Relaxed structures: Nb3Ge

In Nb3Ge, every Nb atom was replaced by Ti or Zr. Each began in the structure of Nb3Ge, and the atoms and the lattice relaxed within its symmetry.

Nb3Ge (Pm-3n), relaxed in PBEsol (Quantum ESPRESSO):
{"group": "Pm-3n", "cell": {"a": 5.102}, "sites": [["Ge", "2a", 0, 0, 0], ["Nb", "6c", 0, 0.5, 0.25]]}

Nb3Ge (Pm-3n), relaxed in SG4 (VASP):
{"group": "Pm-3n", "cell": {"a": 5.105}, "sites": [["Ge", "2a", 0, 0, 0], ["Nb", "6c", 0, 0.5, 0.25]]}

Nb3Ge (Pm-3n), relaxed in optB88-vdW (VASP):
{"group": "Pm-3n", "cell": {"a": 5.159}, "sites": [["Ge", "2a", 0, 0, 0], ["Nb", "6c", 0, 0.5, 0.25]]}

Ti3Ge (Pm-3n), relaxed in PBEsol (Quantum ESPRESSO):
{"group": "Pm-3n", "cell": {"a": 4.984}, "sites": [["Ge", "2a", 0, 0, 0], ["Ti", "6c", 0, 0.5, 0.25]]}

Ti3Ge (Pm-3n), relaxed in SG4 (VASP):
{"group": "Pm-3n", "cell": {"a": 4.991}, "sites": [["Ge", "2a", 0, 0, 0], ["Ti", "6c", 0, 0.5, 0.25]]}

Ti3Ge (Pm-3n), relaxed in optB88-vdW (VASP):
{"group": "Pm-3n", "cell": {"a": 5.032}, "sites": [["Ge", "2a", 0, 0, 0], ["Ti", "6c", 0, 0.5, 0.25]]}

Zr3Ge (Pm-3n), relaxed in PBEsol (Quantum ESPRESSO):
{"group": "Pm-3n", "cell": {"a": 5.411}, "sites": [["Ge", "2a", 0, 0, 0], ["Zr", "6c", 0, 0.5, 0.25]]}

Zr3Ge (Pm-3n), relaxed in optB88-vdW (VASP):
{"group": "Pm-3n", "cell": {"a": 5.474}, "sites": [["Ge", "2a", 0, 0, 0], ["Zr", "6c", 0, 0.5, 0.25]]}

Zr3Ge (Pm-3n), held on the lattice of Nb3Ge, relaxed in PBEsol (Quantum ESPRESSO):
{"group": "Pm-3n", "cell": {"a": 5.102}, "sites": [["Ge", "2a", 0, 0, 0], ["Zr", "6c", 0, 0.5, 0.25]]}

Zr3Ge (Pm-3n), held on the lattice of Nb3Ge, relaxed in optB88-vdW (VASP):
{"group": "Pm-3n", "cell": {"a": 5.159}, "sites": [["Ge", "2a", 0, 0, 0], ["Zr", "6c", 0, 0.5, 0.25]]}
